Relaxed structures: CoPt3

Shear strain was applied to CoPt3 between [110] and [001]. The strain is the decrease of the right angle between them, in hundredths of a radian. Only the atoms relaxed in the strained cells.

CoPt3 (Pm-3m), spin-polarized, relaxed in LDA (VASP):
{"group": "Pm-3m", "cell": {"a": 3.807}, "sites": [["Co", "1a", 0, 0, 0], ["Pt", "3c", 0, 0.5, 0.5]]}

CoPt3 (Pm-3m), spin-polarized, relaxed in GAM (VASP):
{"group": "Pm-3m", "cell": {"a": 3.903}, "sites": [["Co", "1a", 0, 0, 0], ["Pt", "3c", 0, 0.5, 0.5]]}

CoPt3 (Pm-3m), spin-polarized, relaxed in TPSS (VASP):
{"group": "Pm-3m", "cell": {"a": 3.866}, "sites": [["Co", "1a", 0, 0, 0], ["Pt", "3c", 0, 0.5, 0.5]]}

CoPt3 (Pm-3m), spin-polarized, relaxed in HSE12s (our DFT code):
{"group": "Pm-3m", "cell": {"a": 3.894}, "sites": [["Co", "1a", 0, 0, 0], ["Pt", "3c", 0, 0.5, 0.5]]}

CoPt3 (Pm-3m), +1.2% shear strain between [110] and [001], spin-polarized, relaxed in r2SCAN (our DFT code):
{"group": "C2/m", "cell": {"a": 5.474, "b": 5.474, "c": 3.871, "beta": 90.69}, "sites": [["Co", "2a", 0, 0, 0], ["Pt", "2b", 0, 0.5, 0], ["Pt", "4f", 0.25, 0.25, 0.5]]}

CoPt3 (Pm-3m), +1.2% shear strain between [110] and [001], spin-polarized, relaxed in PBEsol (our DFT code):
{"group": "C2/m", "cell": {"a": 5.418, "b": 5.418, "c": 3.831, "beta": 90.69}, "sites": [["Co", "2a", 0, 0, 0], ["Pt", "2b", 0, 0.5, 0], ["Pt", "4f", 0.25, 0.25, 0.5]]}

CoPt3 (Pm-3m), +1.2% shear strain between [110] and [001], spin-polarized, relaxed in LDA (VASP):
{"group": "C2/m", "cell": {"a": 5.384, "b": 5.384, "c": 3.807, "beta": 90.69}, "sites": [["Co", "2a", 0, 0, 0], ["Pt", "2b", 0, 0.5, 0], ["Pt", "4f", 0.25, 0.25, 0.5]]}

CoPt3 (Pm-3m), +1.2% shear strain between [110] and [001], spin-polarized, relaxed in TPSS (VASP):
{"group": "C2/m", "cell": {"a": 5.467, "b": 5.467, "c": 3.866, "beta": 90.69}, "sites": [["Co", "2a", 0, 0, 0], ["Pt", "2b", 0, 0.5, 0], ["Pt", "4f", 0.25, 0.25, 0.5]]}

CoPt3 (Pm-3m), +1.2% shear strain between [110] and [001], spin-polarized, relaxed in HSE06 (our DFT code):
{"group": "C2/m", "cell": {"a": 5.49, "b": 5.49, "c": 3.882, "beta": 90.69}, "sites": [["Co", "2a", 0, 0, 0], ["Pt", "2b", 0, 0.5, 0], ["Pt", "4f", 0.25, 0.25, 0.5]]}

CoPt3 (Pm-3m), +2.4% shear strain between [110] and [001], spin-polarized, relaxed in r2SCAN (our DFT code):
{"group": "C2/m", "cell": {"a": 5.474, "b": 5.474, "c": 3.871, "beta": 91.38}, "sites": [["Co", "2a", 0, 0, 0], ["Pt", "2b", 0, 0.5, 0], ["Pt", "4f", 0.25, 0.25, 0.5]]}

CoPt3 (Pm-3m), +2.4% shear strain between [110] and [001], spin-polarized, relaxed in PBEsol (our DFT code):
{"group": "C2/m", "cell": {"a": 5.419, "b": 5.418, "c": 3.832, "beta": 91.38}, "sites": [["Co", "2a", 0, 0, 0], ["Pt", "2b", 0, 0.5, 0], ["Pt", "4f", 0.25, 0.25, 0.5]]}

CoPt3 (Pm-3m), +2.4% shear strain between [110] and [001], spin-polarized, relaxed in LDA (VASP):
{"group": "C2/m", "cell": {"a": 5.384, "b": 5.384, "c": 3.807, "beta": 91.38}, "sites": [["Co", "2a", 0, 0, 0], ["Pt", "2b", 0, 0.5, 0], ["Pt", "4f", 0.25, 0.25, 0.5]]}

CoPt3 (Pm-3m), +2.4% shear strain between [110] and [001], spin-polarized, relaxed in TPSS (VASP):
{"group": "C2/m", "cell": {"a": 5.467, "b": 5.467, "c": 3.866, "beta": 91.38}, "sites": [["Co", "2a", 0, 0, 0], ["Pt", "2b", 0, 0.5, 0], ["Pt", "4f", 0.25, 0.25, 0.5]]}

CoPt3 (Pm-3m), +2.4% shear strain between [110] and [001], spin-polarized, relaxed in HSE06 (our DFT code):
{"group": "C2/m", "cell": {"a": 5.49, "b": 5.49, "c": 3.882, "beta": 91.38}, "sites": [["Co", "2a", 0, 0, 0], ["Pt", "2b", 0, 0.5, 0], ["Pt", "4f", 0.25, 0.25, 0.5]]}

CoPt3 (Pm-3m), +3.6% shear strain between [110] and [001], spin-polarized, relaxed in r2SCAN (our DFT code):
{"group": "C2/m", "cell": {"a": 5.475, "b": 5.474, "c": 3.871, "beta": 92.06}, "sites": [["Co", "2a", 0, 0, 0], ["Pt", "2b", 0, 0.5, 0], ["Pt", "4f", 0.25, 0.25, 0.5]]}

CoPt3 (Pm-3m), +3.6% shear strain between [110] and [001], spin-polarized, relaxed in PBEsol (our DFT code):
{"group": "C2/m", "cell": {"a": 5.419, "b": 5.418, "c": 3.832, "beta": 92.06}, "sites": [["Co", "2a", 0, 0, 0], ["Pt", "2b", 0, 0.5, 0], ["Pt", "4f", 0.25, 0.25, 0.5]]}

CoPt3 (Pm-3m), +3.6% shear strain between [110] and [001], spin-polarized, relaxed in LDA (VASP):
{"group": "C2/m", "cell": {"a": 5.384, "b": 5.384, "c": 3.807, "beta": 92.06}, "sites": [["Co", "2a", 0, 0, 0], ["Pt", "2b", 0, 0.5, 0], ["Pt", "4f", 0.25, 0.25, 0.5]]}

CoPt3 (Pm-3m), +3.6% shear strain between [110] and [001], spin-polarized, relaxed in GAM (VASP):
{"group": "C2/m", "cell": {"a": 5.521, "b": 5.52, "c": 3.904, "beta": 92.06}, "sites": [["Co", "2a", 0, 0, 0], ["Pt", "2b", 0, 0.5, 0], ["Pt", "4f", 0.25, 0.25, 0.5]]}

CoPt3 (Pm-3m), +3.6% shear strain between [110] and [001], spin-polarized, relaxed in TPSS (VASP):
{"group": "C2/m", "cell": {"a": 5.468, "b": 5.467, "c": 3.866, "beta": 92.06}, "sites": [["Co", "2a", 0, 0, 0], ["Pt", "2b", 0, 0.5, 0], ["Pt", "4f", 0.25, 0.25, 0.5]]}

CoPt3 (Pm-3m), +3.6% shear strain between [110] and [001], spin-polarized, relaxed in HSE06 (our DFT code):
{"group": "C2/m", "cell": {"a": 5.491, "b": 5.49, "c": 3.883, "beta": 92.06}, "sites": [["Co", "2a", 0, 0, 0], ["Pt", "2b", 0, 0.5, 0], ["Pt", "4f", 0.25, 0.25, 0.5]]}

CoPt3 (Pm-3m), +3.6% shear strain between [110] and [001], spin-polarized, relaxed in HSE12s (our DFT code):
{"group": "C2/m", "cell": {"a": 5.507, "b": 5.506, "c": 3.894, "beta": 92.06}, "sites": [["Co", "2a", 0, 0, 0], ["Pt", "2b", 0, 0.5, 0], ["Pt", "4f", 0.25, 0.25, 0.5]]}
